Relaxed structures: NpAs

Films of NpAs with (001) faces were cut to different thicknesses. Each has the bulk's composition, and bare surfaces. The in-plane lattice was held at the bulk's, and all atoms relaxed.

NpAs (Fm-3m), spin-polarized, relaxed in PBEsol (our DFT code):
{"group": "Fm-3m", "cell": {"a": 5.719}, "sites": [["As", "4a", 0, 0, 0], ["Np", "4b", 0, 0, 0.5]]}

NpAs (Fm-3m), spin-polarized, relaxed in optPBE-vdW (VASP):
{"group": "Fm-3m", "cell": {"a": 5.864}, "sites": [["As", "4a", 0, 0, 0], ["Np", "4b", 0, 0, 0.5]]}

NpAs (Fm-3m), spin-polarized, relaxed in r2SCAN (our DFT code):
{"group": "Fm-3m", "cell": {"a": 5.882}, "sites": [["As", "4a", 0, 0, 0], ["Np", "4b", 0, 0, 0.5]]}

The (001) surface of NpAs (Fm-3m), 5.7 Å film, spin-polarized, relaxed in PBEsol (our DFT code):
4
Lattice="4.0439 0 0 0 4.0439 0 0 0 15.8595" pbc="T T F"
As 2.022 2.022 6.244
Np 0 0 6.754
Np 2.022 2.022 9.105
As 0 0 9.616

The (001) surface of NpAs (Fm-3m), 5.7 Å film, spin-polarized, relaxed in optPBE-vdW (VASP):
4
Lattice="4.1461 0 0 0 4.1461 0 0 0 15.8595" pbc="T T F"
As 2.073 2.073 6.254
Np 0 0 6.69
Np 2.073 2.073 9.17
As 0 0 9.605

The (001) surface of NpAs (Fm-3m), 5.7 Å film, spin-polarized, relaxed in r2SCAN (our DFT code):
4
Lattice="4.1584 0 0 0 4.1584 0 0 0 15.8595" pbc="T T F"
As 2.079 2.079 6.378
Np 0 0 6.563
Np 2.079 2.079 9.296
As 0 0 9.481

The (001) surface of NpAs (Fm-3m), 8.6 Å film, spin-polarized, relaxed in PBEsol (our DFT code):
6
Lattice="4.0439 0 0 0 4.0439 0 0 0 18.719" pbc="T T F"
As 2.022 2.022 6.396
Np 0 0 6.595
As 0 0 9.36
Np 2.022 2.022 9.36
Np 0 0 12.124
As 2.022 2.022 12.323

The (001) surface of NpAs (Fm-3m), 8.6 Å film, spin-polarized, relaxed in r2SCAN (our DFT code):
6
Lattice="4.1584 0 0 0 4.1584 0 0 0 18.719" pbc="T T F"
As 2.079 2.079 6.327
Np 0 0 6.457
As 0 0 9.36
Np 2.079 2.079 9.36
Np 0 0 12.262
As 2.079 2.079 12.392

The (001) surface of NpAs (Fm-3m), 11.4 Å film, spin-polarized, relaxed in PBEsol (our DFT code):
8
Lattice="4.0439 0 0 0 4.0439 0 0 0 21.5785" pbc="T T F"
As 2.022 2.022 6.36
Np 0 0 6.645
Np 2.022 2.022 9.3
As 0 0 9.431
As 2.022 2.022 12.148
Np 0 0 12.278
Np 2.022 2.022 14.934
As 0 0 15.219

The (001) surface of NpAs (Fm-3m), 11.4 Å film, spin-polarized, relaxed in optPBE-vdW (VASP):
8
Lattice="4.1461 0 0 0 4.1461 0 0 0 21.5785" pbc="T T F"
As 2.073 2.073 6.266
Np 0 0 6.546
Np 2.073 2.073 9.262
As 0 0 9.4
As 2.073 2.073 12.178
Np 0 0 12.316
Np 2.073 2.073 15.032
As 0 0 15.313

The (001) surface of NpAs (Fm-3m), 11.4 Å film, spin-polarized, relaxed in r2SCAN (our DFT code):
8
Lattice="4.1584 0 0 0 4.1584 0 0 0 21.5785" pbc="T T F"
As 2.079 2.079 6.271
Np 0 0 6.41
As 0 0 9.304
Np 2.079 2.079 9.29
Np 0 0 12.288
As 2.079 2.079 12.274
Np 2.079 2.079 15.168
As 0 0 15.308

The (001) surface of NpAs (Fm-3m), 14.3 Å film, spin-polarized, relaxed in PBEsol (our DFT code):
10
Lattice="4.0439 0 0 0 4.0439 0 0 0 24.4381" pbc="T T F"
As 2.022 2.022 6.376
Np 0 0 6.616
Np 2.022 2.022 9.334
As 0 0 9.387
Np 0 0 12.219
As 2.022 2.022 12.219
As 0 0 15.051
Np 2.022 2.022 15.104
Np 0 0 17.822
As 2.022 2.022 18.062
